Relaxed structures: Sr2ScNbO6

In Sr2ScNbO6, every Sr atom was replaced by Ca or Ba. Each began in the structure of Sr2ScNbO6, and the atoms and the lattice relaxed within its symmetry.

Ba2ScNbO6 (I4/mmm), held on the lattice of Sr2ScNbO6, relaxed in PBE (VASP):
{"group": "I4/mmm", "cell": {"a": 5.71, "c": 8.214}, "sites": [["Ba", "4d", 0, 0.5, 0.25], ["Nb", "2a", 0, 0, 0], ["O", "4e", 0, 0, 0.2431], ["O", "8h", 0.2443, 0.2443, 0], ["Sc", "2b", 0, 0, 0.5]]}
